Relaxed structures: V3Pd

Shear strain was applied to V3Pd between [001] and [110]. The strain is the decrease of the right angle between them, in hundredths of a radian. Only the atoms relaxed in the strained cells.

V3Pd (Pm-3n), relaxed in r2SCAN+D3(BJ):
{"group": "Pm-3n", "cell": {"a": 4.753}, "sites": [["Pd", "2a", 0, 0, 0], ["V", "6c", 0, 0.5, 0.25]]}

V3Pd (Pm-3n), +1.12% shear strain between [001] and [110], relaxed in r2SCAN:
{"group": "C2/c", "cell": {"a": 6.761, "b": 6.761, "c": 4.781, "beta": 90.64}, "sites": [["Pd", "4d", 0.25, 0.25, 0.5], ["V", "4e", 0, 0.4994, 0.75], ["V", "8f", 0.125, 0.125, 0.9994]]}

V3Pd (Pm-3n), +1.12% shear strain between [001] and [110], relaxed in PBEsol:
{"group": "C2/c", "cell": {"a": 6.718, "b": 6.718, "c": 4.75, "beta": 90.64}, "sites": [["Pd", "4d", 0.25, 0.25, 0.5], ["V", "4e", 0, 0.4992, 0.75], ["V", "8f", 0.125, 0.125, 0.9992]]}

V3Pd (Pm-3n), +1.12% shear strain between [001] and [110], relaxed in r2SCAN+D3(BJ):
{"group": "C2/c", "cell": {"a": 6.721, "b": 6.721, "c": 4.753, "beta": 90.64}, "sites": [["Pd", "4d", 0.25, 0.25, 0.5], ["V", "4e", 0, 0.4994, 0.75], ["V", "8f", 0.125, 0.125, 0.9994]]}

V3Pd (Pm-3n), +1.12% shear strain between [001] and [110], relaxed in HSE06:
{"group": "C2/c", "cell": {"a": 6.729, "b": 6.729, "c": 4.758, "beta": 90.64}, "sites": [["Pd", "4d", 0.25, 0.25, 0.5], ["V", "4e", 0, 0.4996, 0.75], ["V", "8f", 0.125, 0.125, 0.9996]]}

V3Pd (Pm-3n), +2.25% shear strain between [001] and [110], relaxed in r2SCAN:
{"group": "C2/c", "cell": {"a": 6.762, "b": 6.761, "c": 4.781, "beta": 91.29}, "sites": [["Pd", "4d", 0.25, 0.25, 0.5], ["V", "4e", 0, 0.0012, 0.75], ["V", "8f", 0.125, 0.375, 0.9988]]}

V3Pd (Pm-3n), +2.25% shear strain between [001] and [110], relaxed in PBEsol:
{"group": "C2/c", "cell": {"a": 6.718, "b": 6.718, "c": 4.75, "beta": 91.29}, "sites": [["Pd", "4d", 0.25, 0.25, 0.5], ["V", "4e", 0, 0.0016, 0.75], ["V", "8f", 0.125, 0.375, 0.9984]]}

V3Pd (Pm-3n), +2.25% shear strain between [001] and [110], relaxed in r2SCAN+D3(BJ):
{"group": "C2/c", "cell": {"a": 6.722, "b": 6.721, "c": 4.753, "beta": 91.29}, "sites": [["Pd", "4d", 0.25, 0.25, 0.5], ["V", "4e", 0, 0.0012, 0.75], ["V", "8f", 0.125, 0.375, 0.9988]]}

V3Pd (Pm-3n), +2.25% shear strain between [001] and [110], relaxed in HSE06:
{"group": "C2/c", "cell": {"a": 6.729, "b": 6.729, "c": 4.758, "beta": 91.29}, "sites": [["Pd", "4d", 0.25, 0.25, 0.5], ["V", "4e", 0, 0.0008, 0.75], ["V", "8f", 0.1249, 0.375, 0.9992]]}

V3Pd (Pm-3n), +3.38% shear strain between [001] and [110], relaxed in r2SCAN:
{"group": "C2/c", "cell": {"a": 6.762, "b": 6.761, "c": 4.782, "beta": 91.94}, "sites": [["Pd", "4d", 0.25, 0.25, 0.5], ["V", "4e", 0, 0.0018, 0.75], ["V", "8f", 0.125, 0.375, 0.9982]]}

V3Pd (Pm-3n), +3.38% shear strain between [001] and [110], relaxed in PBEsol:
{"group": "C2/c", "cell": {"a": 6.719, "b": 6.718, "c": 4.751, "beta": 91.94}, "sites": [["Pd", "4d", 0.25, 0.25, 0.5], ["V", "4e", 0, 0.0023, 0.75], ["V", "8f", 0.1249, 0.375, 0.9976]]}

V3Pd (Pm-3n), +3.38% shear strain between [001] and [110], relaxed in r2SCAN+D3(BJ):
{"group": "C2/c", "cell": {"a": 6.722, "b": 6.721, "c": 4.753, "beta": 91.94}, "sites": [["Pd", "4d", 0.25, 0.25, 0.5], ["V", "4e", 0, 0.0018, 0.75], ["V", "8f", 0.125, 0.375, 0.9982]]}

V3Pd (Pm-3n), +3.38% shear strain between [001] and [110], relaxed in HSE06:
{"group": "C2/c", "cell": {"a": 6.73, "b": 6.729, "c": 4.759, "beta": 91.94}, "sites": [["Pd", "4d", 0.25, 0.25, 0.5], ["V", "4e", 0, 0.0013, 0.75], ["V", "8f", 0.1249, 0.375, 0.9987]]}
